Relaxed structures: Sc6AsN5

Biaxial strain was applied to Sc6AsN5 in the (0001) plane. Positive strain is tensile. Indices refer to the conventional cell of the ordered crystal (P31m). The atoms and the rest of the lattice relaxed, so that the only stress is the imposed one.

Sc6AsN5 (P31m), relaxed in HSE06 (our DFT code):
{"group": "P31m", "cell": {"a": 6.337, "c": 5.441}, "sites": [["As", "1a", 0, 0, 0.409], ["N", "2b", "1/3", "2/3", 0.3884], ["N", "3c", 0, 0.6489, 0.8906], ["Sc", "1a", 0, 0, 0.917], ["Sc", "2b", "1/3", "2/3", 0.0031], ["Sc", "3c", 0, 0.6046, 0.5098]]}

Sc6AsN5 (P31m), relaxed in LDA (our DFT code) (doubtful: it relaxed to a cell whose proportions differ from the given one's by over 8%):
{"group": "P31m", "cell": {"a": 6.38, "c": 5.057}, "sites": [["As", "1a", 0, 0, 0.421], ["N", "2b", "1/3", "2/3", 0.401], ["N", "3c", 0, 0.6507, 0.9035], ["Sc", "1a", 0, 0, 0.9256], ["Sc", "2b", "1/3", "2/3", 0.9869], ["Sc", "3c", 0, 0.6125, 0.4922]]}

Sc6AsN5 (P31m), relaxed in SOGGA (VASP):
{"group": "P31m", "cell": {"a": 6.373, "c": 5.25}, "sites": [["As", "1a", 0, 0, 0.4154], ["N", "2b", "1/3", "2/3", 0.3937], ["N", "3c", 0, 0.6504, 0.8974], ["Sc", "1a", 0, 0, 0.9212], ["Sc", "2b", "1/3", "2/3", 0.9949], ["Sc", "3c", 0, 0.6083, 0.5013]]}

Sc6AsN5 (P31m), -0.5% biaxial strain in the (0001) plane, relaxed in HSE06 (our DFT code):
{"group": "P31m", "cell": {"a": 6.306, "c": 5.481}, "sites": [["As", "1a", 0, 0, 0.4076], ["N", "2b", "1/3", "2/3", 0.3868], ["N", "3c", 0, 0.649, 0.8894], ["Sc", "1a", 0, 0, 0.9166], ["Sc", "2b", "1/3", "2/3", 0.0047], ["Sc", "3c", 0, 0.6036, 0.5115]]}

Sc6AsN5 (P31m), -0.5% biaxial strain in the (0001) plane, relaxed in PBEsol (Quantum ESPRESSO):
{"group": "P31m", "cell": {"a": 6.316, "c": 5.361}, "sites": [["As", "1a", 0, 0, 0.4118], ["N", "2b", "1/3", "2/3", 0.389], ["N", "3c", 0, 0.6502, 0.8931], ["Sc", "1a", 0, 0, 0.9192], ["Sc", "2b", "1/3", "2/3", 0.0002], ["Sc", "3c", 0, 0.6057, 0.5071]]}

Sc6AsN5 (P31m), -0.5% biaxial strain in the (0001) plane, relaxed in r2SCAN (our DFT code):
{"group": "P31m", "cell": {"a": 6.332, "c": 5.455}, "sites": [["As", "1a", 0, 0, 0.4095], ["N", "2b", "1/3", "2/3", 0.3877], ["N", "3c", 0, 0.6495, 0.8907], ["Sc", "1a", 0, 0, 0.9187], ["Sc", "2b", "1/3", "2/3", 0.003], ["Sc", "3c", 0, 0.6055, 0.5095]]}

Sc6AsN5 (P31m), -0.5% biaxial strain in the (0001) plane, relaxed in LDA (our DFT code):
{"group": "P31m", "cell": {"a": 6.349, "c": 5.126}, "sites": [["As", "1a", 0, 0, 0.4188], ["N", "2b", "1/3", "2/3", 0.3974], ["N", "3c", 0, 0.6508, 0.9006], ["Sc", "1a", 0, 0, 0.924], ["Sc", "2b", "1/3", "2/3", 0.9907], ["Sc", "3c", 0, 0.611, 0.4965]]}

Sc6AsN5 (P31m), -0.5% biaxial strain in the (0001) plane, relaxed in SOGGA (VASP):
{"group": "P31m", "cell": {"a": 6.342, "c": 5.307}, "sites": [["As", "1a", 0, 0, 0.4135], ["N", "2b", "1/3", "2/3", 0.391], ["N", "3c", 0, 0.6505, 0.8953], ["Sc", "1a", 0, 0, 0.9202], ["Sc", "2b", "1/3", "2/3", 0.9977], ["Sc", "3c", 0, 0.6069, 0.5044]]}

Sc6AsN5 (P31m), +0.5% biaxial strain in the (0001) plane, relaxed in HSE06 (our DFT code):
{"group": "P31m", "cell": {"a": 6.37, "c": 5.397}, "sites": [["As", "1a", 0, 0, 0.4104], ["N", "2b", "1/3", "2/3", 0.3902], ["N", "3c", 0, 0.6488, 0.8919], ["Sc", "1a", 0, 0, 0.9176], ["Sc", "2b", "1/3", "2/3", 0.0012], ["Sc", "3c", 0, 0.6056, 0.5078]]}

Sc6AsN5 (P31m), +0.5% biaxial strain in the (0001) plane, relaxed in PBEsol (Quantum ESPRESSO):
{"group": "P31m", "cell": {"a": 6.379, "c": 5.255}, "sites": [["As", "1a", 0, 0, 0.4153], ["N", "2b", "1/3", "2/3", 0.3937], ["N", "3c", 0, 0.65, 0.8968], ["Sc", "1a", 0, 0, 0.921], ["Sc", "2b", "1/3", "2/3", 0.9954], ["Sc", "3c", 0, 0.6082, 0.5017]]}

Sc6AsN5 (P31m), +0.5% biaxial strain in the (0001) plane, relaxed in r2SCAN (our DFT code):
{"group": "P31m", "cell": {"a": 6.396, "c": 5.364}, "sites": [["As", "1a", 0, 0, 0.4125], ["N", "2b", "1/3", "2/3", 0.3915], ["N", "3c", 0, 0.6492, 0.8936], ["Sc", "1a", 0, 0, 0.9198], ["Sc", "2b", "1/3", "2/3", 0.9991], ["Sc", "3c", 0, 0.6075, 0.5053]]}

Sc6AsN5 (P31m), +0.5% biaxial strain in the (0001) plane, relaxed in LDA (our DFT code) (doubtful: it relaxed to a cell whose proportions differ from the given one's by over 8%):
{"group": "P31m", "cell": {"a": 6.413, "c": 4.99}, "sites": [["As", "1a", 0, 0, 0.4233], ["N", "2b", "1/3", "2/3", 0.405], ["N", "3c", 0, 0.6506, 0.9067], ["Sc", "1a", 0, 0, 0.9274], ["Sc", "2b", "1/3", "2/3", 0.983], ["Sc", "3c", 0, 0.6139, 0.4878]]}

Sc6AsN5 (P31m), +0.5% biaxial strain in the (0001) plane, relaxed in SOGGA (VASP):
{"group": "P31m", "cell": {"a": 6.405, "c": 5.188}, "sites": [["As", "1a", 0, 0, 0.4174], ["N", "2b", "1/3", "2/3", 0.3967], ["N", "3c", 0, 0.6503, 0.8998], ["Sc", "1a", 0, 0, 0.9225], ["Sc", "2b", "1/3", "2/3", 0.9919], ["Sc", "3c", 0, 0.6097, 0.4979]]}

Sc6AsN5 (P31m), +1% biaxial strain in the (0001) plane, relaxed in HSE06 (our DFT code):
{"group": "P31m", "cell": {"a": 6.401, "c": 5.352}, "sites": [["As", "1a", 0, 0, 0.4119], ["N", "2b", "1/3", "2/3", 0.3921], ["N", "3c", 0, 0.6486, 0.8934], ["Sc", "1a", 0, 0, 0.9182], ["Sc", "2b", "1/3", "2/3", 0.9993], ["Sc", "3c", 0, 0.6065, 0.5057]]}

Sc6AsN5 (P31m), +1% biaxial strain in the (0001) plane, relaxed in PBEsol (Quantum ESPRESSO):
{"group": "P31m", "cell": {"a": 6.411, "c": 5.197}, "sites": [["As", "1a", 0, 0, 0.4171], ["N", "2b", "1/3", "2/3", 0.3966], ["N", "3c", 0, 0.6499, 0.8991], ["Sc", "1a", 0, 0, 0.9222], ["Sc", "2b", "1/3", "2/3", 0.9925], ["Sc", "3c", 0, 0.6095, 0.4985]]}

Sc6AsN5 (P31m), +1% biaxial strain in the (0001) plane, relaxed in r2SCAN (our DFT code):
{"group": "P31m", "cell": {"a": 6.428, "c": 5.315}, "sites": [["As", "1a", 0, 0, 0.4141], ["N", "2b", "1/3", "2/3", 0.3937], ["N", "3c", 0, 0.649, 0.8953], ["Sc", "1a", 0, 0, 0.9205], ["Sc", "2b", "1/3", "2/3", 0.9968], ["Sc", "3c", 0, 0.6086, 0.5029]]}

Sc6AsN5 (P31m), +1% biaxial strain in the (0001) plane, relaxed in LDA (our DFT code) (doubtful: it relaxed to a cell whose proportions differ from the given one's by over 8%):
{"group": "P31m", "cell": {"a": 6.445, "c": 4.926}, "sites": [["As", "1a", 0, 0, 0.4255], ["N", "2b", "1/3", "2/3", 0.4091], ["N", "3c", 0, 0.6503, 0.9099], ["Sc", "1a", 0, 0, 0.9291], ["Sc", "2b", "1/3", "2/3", 0.9788], ["Sc", "3c", 0, 0.6152, 0.4833]]}

Sc6AsN5 (P31m), +1% biaxial strain in the (0001) plane, relaxed in SOGGA (VASP):
{"group": "P31m", "cell": {"a": 6.437, "c": 5.124}, "sites": [["As", "1a", 0, 0, 0.4195], ["N", "2b", "1/3", "2/3", 0.4001], ["N", "3c", 0, 0.6501, 0.9024], ["Sc", "1a", 0, 0, 0.924], ["Sc", "2b", "1/3", "2/3", 0.9884], ["Sc", "3c", 0, 0.6112, 0.494]]}

Sc6AsN5 (P31m), +1% biaxial strain in the (0001) plane, other dimensions held, relaxed in HSE06 (our DFT code):
{"group": "P31m", "cell": {"a": 6.401, "c": 5.441}, "sites": [["As", "1a", 0, 0, 0.4102], ["N", "2b", "1/3", "2/3", 0.3899], ["N", "3c", 0, 0.6482, 0.8908], ["Sc", "1a", 0, 0, 0.9169], ["Sc", "2b", "1/3", "2/3", 0.0022], ["Sc", "3c", 0, 0.6051, 0.5088]]}

Sc6AsN5 (P31m), +1% biaxial strain in the (0001) plane, other dimensions held, relaxed in PBEsol (Quantum ESPRESSO):
{"group": "P31m", "cell": {"a": 6.411, "c": 5.309}, "sites": [["As", "1a", 0, 0, 0.4146], ["N", "2b", "1/3", "2/3", 0.3929], ["N", "3c", 0, 0.6493, 0.8951], ["Sc", "1a", 0, 0, 0.9199], ["Sc", "2b", "1/3", "2/3", 0.997], ["Sc", "3c", 0, 0.6075, 0.5034]]}

Sc6AsN5 (P31m), +1% biaxial strain in the (0001) plane, other dimensions held, relaxed in r2SCAN (our DFT code):
{"group": "P31m", "cell": {"a": 6.428, "c": 5.411}, "sites": [["As", "1a", 0, 0, 0.4122], ["N", "2b", "1/3", "2/3", 0.391], ["N", "3c", 0, 0.6486, 0.8923], ["Sc", "1a", 0, 0, 0.919], ["Sc", "2b", "1/3", "2/3", 0.0002], ["Sc", "3c", 0, 0.6071, 0.5065]]}

Sc6AsN5 (P31m), +1% biaxial strain in the (0001) plane, other dimensions held, relaxed in LDA (our DFT code) (doubtful: it relaxed to a cell whose proportions differ from the given one's by over 8%):
{"group": "P31m", "cell": {"a": 6.445, "c": 5.056}, "sites": [["As", "1a", 0, 0, 0.4218], ["N", "2b", "1/3", "2/3", 0.4028], ["N", "3c", 0, 0.6497, 0.9038], ["Sc", "1a", 0, 0, 0.9257], ["Sc", "2b", "1/3", "2/3", 0.9859], ["Sc", "3c", 0, 0.6128, 0.4912]]}

Sc6AsN5 (P31m), +1% biaxial strain in the (0001) plane, other dimensions held, relaxed in SOGGA (VASP):
{"group": "P31m", "cell": {"a": 6.437, "c": 5.25}, "sites": [["As", "1a", 0, 0, 0.4165], ["N", "2b", "1/3", "2/3", 0.3954], ["N", "3c", 0, 0.6495, 0.8976], ["Sc", "1a", 0, 0, 0.9212], ["Sc", "2b", "1/3", "2/3", 0.994], ["Sc", "3c", 0, 0.6087, 0.5002]]}
